Orthorhombic Sr4Al5Zn from first principles

Sr4Al5Zn was modelled from Sr2Ga3 (Cmcm) by replacing 83.3% of the Ga by Al in an ordered pattern, then replacing Ga by Zn.

Our DFT code relaxed the cell in r2SCAN, with our DFT code's soft PAW datasets, plane waves to 500 eV, Gaussian smearing of 0.1 eV. A copy was also relaxed with the hybrid HSE06 (our DFT code) and PBEsol (our DFT code).

Computing times, on virtual CPUs of a shared AMD EPYC server
Method | k-points | One run
r2SCAN (our DFT code) | 7×6×6 | 2.1 min on 1 CPU
PBEsol (our DFT code) | 7×6×6 | 65 s on 1 CPU
rMS-RPBEl (VASP) | 7×6×6 | not given
r2SCAN (our DFT code, second run) | 7×6×6 | 3.2 min on 4 CPUs
HSE06 (our DFT code) | 7×6×6 | 90 s on 8 CPUs
One run is the wall time to compute the 10-atom cell from scratch, at fixed geometry with those k-points, plus any analysis of its bands, orbitals and charges, which differs between methods.

A machine-learned potential finds that this structure, once disturbed, distorts and gains at least 34 meV per atom. r2SCAN: This metal's shear constants change too much with the k-mesh or smearing to give. HSE06 tends to make a metal's bands too wide and its moments too large, so a GGA is often nearer to measurement. The density of states is a broadened average over interpolated bands, and can be 20% or more from the value at the Fermi level itself.

The crystal is orthorhombic (Amm2). Its primitive cell in POSCAR format:
Sr4Al5Zn
1.0
0 0 -4.5521
-4.5537 0 0
-2.2768 14.2278 0
Al Zn Sr
5 1 4
Direct
0.75 0.6141 0.7718
0.25 0.385 0.2301
0.25 0.4783 0.0435
0.75 0.3357 0.3287
0.25 0.6642 0.6715
0.75 0.5232 0.9535
0.75 0.9316 0.1367
0.25 0.0691 0.8618
0.75 0.2027 0.5945
0.25 0.796 0.408

Property | Method and value
Formation energy (eV/atom) | r2SCAN gives −0.237, HSE06 gives −0.205, PBEsol gives −0.182
Volume per atom (Å³) | r2SCAN gives 29.49, HSE06 gives 29.21, PBEsol gives 27.78
Bulk modulus (GPa) | r2SCAN gives 25, PBEsol gives 27
Density of states at E_F (states/eV per atom) | r2SCAN gives 0.66, HSE06 gives 0.50, PBEsol gives 0.66
Highest phonon at Γ (cm⁻¹) | PBEsol gives 314

It has no band gap in r2SCAN. It has none in HSE06 either.

At 0 K, PBEsol finds no imaginary vibration at the zone centre.